Relaxed structures: Ga3AlPAs3

The amount of Cd in Ga3AlPAs3 was varied, by putting it in place of one Ga atom (next to 3 As and 1 P) in cells of 32 and 16 atoms. In each cell the atoms and the lattice relaxed.

Cd substituting for Ga (next to 3 As and 1 P) in Ga3AlPAs3 (Amm2), 8.33% Cd, relaxed in PBE (VASP):
32
Lattice="8.012 0 0 -4.006 -8.0923 -0.0101 0 -0.0142 -11.462" pbc="T T T"
As 0.09 -2.048 -10.139
As 3.916 -2.048 -10.139
As 0.002 -6.092 -10.039
As 4.004 -6.092 -10.039
Ga -2.003 -6.149 -8.563
Ga 2.003 -6.091 -8.555
Ga 2.003 -1.991 -8.542
Cd 6.009 -1.97 -8.517
As 2.003 -4.035 -7.158
P 2.003 -0.024 -7.158
P 2.003 -7.975 -7.093
As -2.003 -4.168 -7.111
Ga 0.002 -8.063 -5.772
Ga 4.004 -8.063 -5.772
Al -0.005 -4.071 -5.717
Al 4.011 -4.071 -5.717
As -0.001 -6.065 -4.28
As 4.007 -6.065 -4.28
As -0.008 -2.028 -4.318
As 4.014 -2.028 -4.318
Ga 2.003 -2.075 -2.857
Ga 2.003 -6.066 -2.843
Ga -2.003 -5.995 -2.842
Ga 6.009 -2.071 -2.836
As -2.003 -8.073 -1.491
P 2.003 -4.081 -1.486
P 6.009 -4.042 -1.431
As 6.009 -0.019 -1.421
Ga 0.026 -4.069 -0.082
Ga 3.98 -4.069 -0.082
Al -3.981 -8.082 -0.025
Al -0.025 -8.082 -0.025

Cd substituting for Ga (next to 3 As and 1 P) in Ga3AlPAs3 (Amm2), 16.7% Cd, relaxed in PBE (VASP):
16
Lattice="-4.0431 -4.0775 -5.7425 4.0431 4.047 -5.7209 4.0431 -4.0775 -5.7425" pbc="T T T"
Cd 2.022 -6.065 -14.278
Ga 2.022 -2.115 -14.293
P 2.022 -4.009 -12.844
Ga 4.032 -4.079 -11.53
Al 0.004 -0.04 -11.465
Al 4.039 -0.04 -11.465
As -0.004 -6.126 -10.056
As 0.055 -2.064 -10.088
As 3.988 -2.064 -10.088
Ga 2.022 -2.01 -8.594
Ga 2.022 1.961 -8.573
As 2.022 -4.085 -7.181
P 2.022 -0.023 -7.169
As -2.022 -4.164 -7.128
Ga 4.054 -0.001 -5.788
As 0.004 -2.048 -4.314
